Computed properties of BaHfAs2O8 (P-3m1)

This crystal was derived from BaHfP2O8 (P-3m1) by replacing P by As.

We optimised the atoms and lattice with plane-wave r2SCAN in VASP, keeping the symmetry. We then ran the hybrid HSE06 (VASP) on the result. For comparison we relaxed it with PBEsol (VASP).

Computing times, on virtual CPUs of a shared Intel Xeon server
Method | k-points | One run
r2SCAN (VASP) | 5×5×3 | 3.2 min on 1 CPU
PBEsol (VASP) | 5×5×3 | 1.7 min on 1 CPU
LMBJ (VASP) | 5×5×3 | 6.7 min on 1 CPU
SCAN (VASP) | 5×5×3 | 2.7 min on 2 CPUs
DD-RSH-CAM (VASP) | 3×3×2 | 5 min on 8 CPUs
HSE06 (VASP) | 3×3×2 | 4.7 min on 8 CPUs
One run is the wall time to compute the 12-atom cell from scratch, at fixed geometry with those k-points, plus any analysis of its bands, orbitals and charges, which differs between methods. One run of DD-RSH-CAM (VASP) leaves out the run for its permittivity. Semilocal runs correct the energies, forces and stresses of HSE06 (VASP) for a coarse k-mesh, and a single run's time leaves them out.

Optical values are for the mean permittivity over polarisations, from direct transitions, broadened by 0.1 eV or more, and lack excitons, local fields and phonons. They have a k-mesh of their own (8×8×4), which can leave them a few per cent off. For HSE06 they come from the transitions of r2SCAN, all moved by the difference between the direct gaps, which can jump by a few tenths of an eV where that gap changes its k-point or its bands. The onset of absorption is not the band gap. In tests on known crystals, it was typically 23% too low in PBEsol and 8% too low in r2SCAN, but 9% too high with the hybrid HSE06. In tests on transparent crystals, the index at 589 nm was typically 11% too high in PBEsol and 6% too high in r2SCAN, and 3 or 4% off with the hybrid HSE06. The HSE06 k-mesh is coarse, which can put its gap about 0.05 eV off.

Property | r2SCAN | HSE06 | PBEsol
Band gap (eV) | 4.58 | 5.78 | 3.70
Formation energy (eV/atom) | −2.447 | n/a | −2.272
Volume per atom (Å³) | 16.19 | n/a | 16.09
Onset of strong absorption (10 per μm), in eV | 5.80 | 6.94 | 4.89
Reflectance at 589 nm (%) | 8.1 | 7.0 | 9.9
Refractive index at 589 nm | 1.79 | 1.72 | 1.92

In r2SCAN the gap is indirect; the valence edge is mainly O p. The hybrid DD-RSH-CAM in the program VASP disagrees on the band gap, giving 7.88 eV.

At 0 K, PBEsol finds it unstable, with imaginary vibration at the zone centre (down to 56i cm⁻¹).

The crystal is trigonal (P-3m1). Its primitive cell in extended XYZ format, in Å:
12
Lattice="5.4892 0 0 -2.7446 4.7538 0 0 0 7.4438" pbc="T T T"
O 0 3.169 0.175
O 2.745 1.585 7.269
O -1.373 3.962 2.434
O 4.118 0.792 5.01
O 0 1.583 2.434
O 2.745 3.171 5.01
O 1.373 3.962 2.434
O 1.371 0.792 5.01
As 0 3.169 1.837
As 2.745 1.585 5.607
Ba 0 0 0
Hf 0 0 3.722